Crystal record: In4P3As (Cm)

The starting structure is that of InP (F-43m), with 1/4 of the P replaced by As in one ordered arrangement.

The geometry is from PBEsol (VASP, 450 eV cutoff) under symmetry constraints. Single-point runs followed with the hybrid HSE06@PBE (GPAW) and r2SCAN (GPAW). Values from the machine-learned potential PET-OMAD-S follow a separate relaxation.

Computing times, on virtual CPUs of a shared server
Method | k-points | One run
PBEsol (VASP) | 6×6×4 | not given
r2SCAN (GPAW) | 6×6×4 | 9.5 min on 8 CPUs
HSE06@PBE (GPAW) | 4×4×2 | 8.4 min on 2 CPUs
PET-OMAD-S | n/a | under 1 s on 1 CPU
One run is the wall time to compute the 8-atom cell from scratch, at fixed geometry with those k-points, plus any analysis of its bands, orbitals and charges, which differs between methods.

The formation energy's elemental references include orthorhombic P.

data_In4P3As
_symmetry_space_group_name_H-M 'Cm'
_symmetry_Int_Tables_number 8
_cell_length_a 13.908
_cell_length_b 4.196
_cell_length_c 7.261
_cell_angle_alpha 90
_cell_angle_beta 100.07
_cell_angle_gamma 90
loop_
_atom_site_label
_atom_site_fract_x
_atom_site_fract_y
_atom_site_fract_z
P1 0.6876 0 0.5632
P2 0.9386 0 0.3154
P3 0.4369 0 0.8097
As1 0.1868 0 0.0617
In1 0.995 0 0.9986
In2 0.5013 0 0.5
In3 0.7526 0 0.2576
In4 0.2511 0 0.7437

Property | Method and value
Band gap (eV) | PBEsol gives 0.28, HSE06@PBE gives 1.02, r2SCAN gives 0.80
Formation energy (eV/atom) | PBEsol gives −0.197, PET-OMAD-S gives −0.200
Volume per atom (Å³) | PBEsol gives 26.07, PET-OMAD-S gives 26.08
Bulk modulus (GPa) | PET-OMAD-S gives 62
Harmonic-mean electron mass (m_e) | r2SCAN gives 0.059
Harmonic-mean hole mass (m_e) | r2SCAN gives 0.14
Highest TO phonon at Γ (cm⁻¹) | PBEsol gives 324, PET-OMAD-S gives 328

The PBEsol gap is so narrow that the bands may be crossed or inverted.

At 0 K, PBEsol finds no imaginary vibration at the zone centre.